Ti4Ga5Sn (P4/m)

The starting structure is a calculated one, made by putting other elements into a structure from the Materials Project or the Crystallography Open Database and relaxing it with the learned potential PET-OMat.

r2SCAN: meta-GGA DFT (our DFT code), gave the structure
HSE06: hybrid DFT (our DFT code), at the r2SCAN geometry
PBEsol: plane-wave DFT (our DFT code), relaxed for itself
MACE-MPA-0: machine-learned potential, relaxed for itself

Computing times, on virtual CPUs of a shared AMD EPYC server
Method | k-points | One run
r2SCAN (our DFT code) | 6×6×9 | 58 s on 1 CPU
r2SCAN (GPAW) | 6×6×9 | not given
PBEsol (our DFT code) | 6×6×9 | 42 s on 1 CPU
r2SCAN (our DFT code, second run) | 6×6×9 | 44 s on 1 CPU
HSE06 (our DFT code) | 6×6×9 | 56 s on 8 CPUs
HSEsol (our DFT code) | 6×6×9 | 55 s on 8 CPUs
MACE-MPA-0 | n/a | under 1 s on 1 CPU
One run is the wall time to compute the 10-atom cell from scratch, at fixed geometry with those k-points, plus any analysis of its bands, orbitals and charges, which differs between methods.

HSE06 tends to make a metal's bands too wide and its moments too large, so a GGA is often nearer to measurement. The density of states is a broadened average over interpolated bands, and can be 20% or more from the value at the Fermi level itself.

Property | Method and value
Formation energy (eV/atom) | r2SCAN gives −0.460, PBEsol gives −0.482, MACE-MPA-0 gives −0.408
Volume per atom (Å³) | r2SCAN gives 16.22, PBEsol gives 15.91, MACE-MPA-0 gives 16.51
Bulk modulus (GPa) | PBEsol gives 116, MACE-MPA-0 gives 100
Density of states at E_F (states/eV per atom) | r2SCAN gives 0.42, HSE06 gives 0.30, PBEsol gives 0.47
Shear modulus (GPa) | PBEsol gives 73, MACE-MPA-0 gives 57
Debye temperature from elasticity (K) | PBEsol gives 427, MACE-MPA-0 gives 381
Highest phonon at Γ (cm⁻¹) | PBEsol gives 279, MACE-MPA-0 gives 233

It has no band gap in r2SCAN, and the states at the Fermi level are mainly Ti d. It has none in HSE06 or HSEsol either.

At 0 K, PBEsol finds no imaginary vibration at the zone centre.

{"space_group": "P4/m (No. 83)", "abc_angstrom": [6.358, 6.358, 4.013], "angles": [90, 90, 90], "sites": [["Ti", "4j", 0.1893, 0.3664, 0], ["Ga", "1a", 0, 0, 0], ["Ga", "4k", 0.3136, 0.0953, 0.5], ["Sn", "1d", 0.5, 0.5, 0.5]]}